Crystal record: GaZnSb (F-43m)

GaZnSb was derived from NiZnSb (F-43m) by replacing Ni by Ga.

How was it computed?
The geometry is from PBEsol (VASP, 450 eV cutoff) under symmetry constraints. Values from the machine-learned potential MACE-MPA-0 follow a separate relaxation.

Computing times, on virtual CPUs of a shared server
Method | k-points | One run
PBEsol (VASP) | 11×11×11 | 26 s on 1 CPU
MACE-MPA-0 | n/a | under 1 s on 1 CPU
One run is the wall time to compute the 3-atom cell from scratch, at fixed geometry with those k-points, plus any analysis of its bands, orbitals and charges, which differs between methods.

A machine-learned potential finds that this structure, once disturbed, distorts and gains at least 14 meV per atom. The density of states is a broadened average over interpolated bands, and can be 20% or more from the value at the Fermi level itself. PBEsol: This metal's shear constants change too much with the k-mesh or smearing to give.

Where are the atoms?
The crystal is cubic, F-43m (No. 216), with a = 6.477 Å. Its sites are Ga 4a (0, 0, 0); Zn 4d (1/4, 1/4, 3/4); Sb 4c (1/4, 1/4, 1/4).

What does the calculation predict?
Method | Formation energy (eV/atom) | Volume per atom (Å³) | Bulk modulus (GPa) | Density of states within 0.4 eV of E_F (states/eV per atom)
PBEsol | 0.179 | 22.64 | 55 | 0.29
MACE-MPA-0 | 0.149 | 24.12 | n/a | n/a

It has no band gap in PBEsol.

What is known of its stability?
At 0 K, MACE-MPA-0 finds it unstable against strain. In PBEsol it is unstable against its elements.